TaIrCoAl (R3m)

The starting structure is a calculated one from the Open Quantum Materials Database.

Method
Our DFT code relaxed the cell in r2SCAN, with our DFT code's soft PAW datasets, plane waves to 500 eV, Gaussian smearing of 0.02 eV. That geometry also served for the hybrid HSE06 (VASP). A copy was also relaxed with PBEsol (our DFT code).

Computing times, on virtual CPUs of a shared Intel Xeon server
Method | k-points | One run
r2SCAN (our DFT code) | 6×6×6 | 1.9 min on 2 CPUs
PBEsol (our DFT code) | 6×6×6 | 3 min on 1 CPU
MS1 (VASP) | 6×6×6 | not given
r2SCAN+rVV10 (our DFT code) | 6×6×6 | 2.7 min on 1 CPU
SCAN0 (VASP) | 4×4×4 | not given
HSE06 (VASP) | 4×4×4 | not given
PBEsol+DMFT (w2dynamics) | 10×10×10 | not given
One run is the wall time to compute the 8-atom cell from scratch, at fixed geometry with those k-points, plus any analysis of its bands, orbitals and charges, which differs between methods. DMFT's k-points and times are for primitive cells, which can have fewer atoms, and one run covers its bands and all the iterations of its loop.

To within 0.02 Å, the relaxed crystal has the higher symmetry F-43m. In a test of crystals so near a higher symmetry, about one in twenty had stopped over 1 meV per atom short of its minimum. Spin-orbit coupling is left out of the properties listed below, though the crystal holds Ir. Bulk TaIrCoAl was computed with one antiparallel order, which can lower its symmetry. At its relaxed geometry under PBEsol, the parallel order ends about 50 meV per magnetic atom higher, and no other order was tried. That test may not hold for r2SCAN, which finds much larger moments.

Structure
The crystal is trigonal (R3m). Its 8-atom cell in fractional coordinates:
a, b, c = 4.328, 4.328, 7.489 Å; α, β, γ = 73.21°, 106.79°, 120°
Al 0.25 0.75 0.75
Al 0.75 0.25 0.25
Co 0.8749 0.1251 0.6248
Co 0.3749 0.6251 0.1248
Ta 0 0 0.9999
Ta 0.5 0.5 0.4999
Ir 0.6251 0.3749 0.8752
Ir 0.1251 0.8749 0.3752

Properties
Property | r2SCAN | HSE06 | PBEsol
Band gap (eV) | 0.49 | 1.13 | 0.00
Formation energy (eV/atom) | −0.717 | n/a | −0.583
Volume per atom (Å³) | 14.31 | n/a | 14.05
Bulk modulus (GPa) | n/a | n/a | 238

In r2SCAN the valence edge is mainly Ta d and Co d; the conduction edge is mainly Ta d. SCAN0 typically makes a semiconductor's gap 0.7 eV too wide. The hybrid SCAN0 in the program VASP disagrees on the band gap, giving 1.93 eV. Dynamical mean-field theory (PBEsol+DMFT in w2dynamics; U = 7.3 eV and J = 0.88 eV on Co d) describes the paramagnet at 600 K. Such results depend on U and J. The paramagnet is a bad metal, in which d electrons of Co scatter too strongly to form quasiparticles, so it has no mass enhancement. It has unscreened d moments of up to 1.6 μB.

Stability
At 0 K, r2SCAN finds no imaginary vibration at the zone centre, though the machine-learned potential MACE-MPA-0 finds it unstable against strain.